CaAg2O2 (I41/amd)

This crystal was built from SrAg2O2 (I41/amd; itself made from BaCu2O2 by substitution) by replacing Sr by Ca.

Our DFT code relaxed the cell in r2SCAN, with our DFT code's soft PAW datasets, plane waves to 500 eV, Gaussian smearing of 0.02 eV. A copy was also relaxed with PBEsol (our DFT code) and the machine-learned potential MACE-MPA-0.

Computing times, on virtual CPUs of a shared Intel Xeon (Granite Rapids) server
Method | k-points | One run
r2SCAN (our DFT code) | 6×6×6 | 33 s on 1 CPU
r2SCAN (VASP) | 6×6×6 | not given
PBEsol (our DFT code) | 6×6×6 | 20 s on 1 CPU
r2SCAN+rVV10 (VASP) | 6×6×6 | not given
MACE-MPA-0 | n/a | under 1 s on 1 CPU
One run is the wall time to compute the 10-atom cell from scratch, at fixed geometry with those k-points, plus any analysis of its bands, orbitals and charges, which differs between methods.

A machine-learned potential finds that this structure, once disturbed, distorts and gains at least 53 meV per atom.

The crystal is tetragonal (I41/amd). Its primitive cell in POSCAR format:
CaAg2O2
1.0
-2.7408 2.7408 5.1062
2.7408 -2.7408 5.1062
2.7408 2.7408 -5.1062
O Ca Ag
4 2 4
Direct
0.7808 0.7808 0
0.5308 0.0308 0.5
0.9692 0.4692 0.5
0.2192 0.2192 0
0 0 0
0.75 0.25 0.5
0.375 0.625 0.25
0.875 0.625 0.25
0.375 0.125 0.75
0.375 0.625 0.75

Property | r2SCAN | PBEsol | MACE-MPA-0
Band gap (eV) | 1.65 | 1.39 | n/a
Formation energy (eV/atom) | −1.267 | −1.156 | −1.243
Volume per atom (Å³) | 15.34 | 15.09 | 16.12
Harmonic-mean electron mass (m_e) | 0.872 | 0.978 | n/a
Harmonic-mean hole mass (m_e) | 0.54 | 0.43 | n/a
Mean electronic permittivity | n/a | 6.72 | n/a
Highest TO phonon at Γ (cm⁻¹) | 559 | 563 | 544

In r2SCAN the gap is direct; the valence edge is mainly Ag d and O p; the conduction edge is mainly Ag d and O p.

At 0 K, r2SCAN finds it unstable, with imaginary vibration at the zone centre (down to 134i cm⁻¹).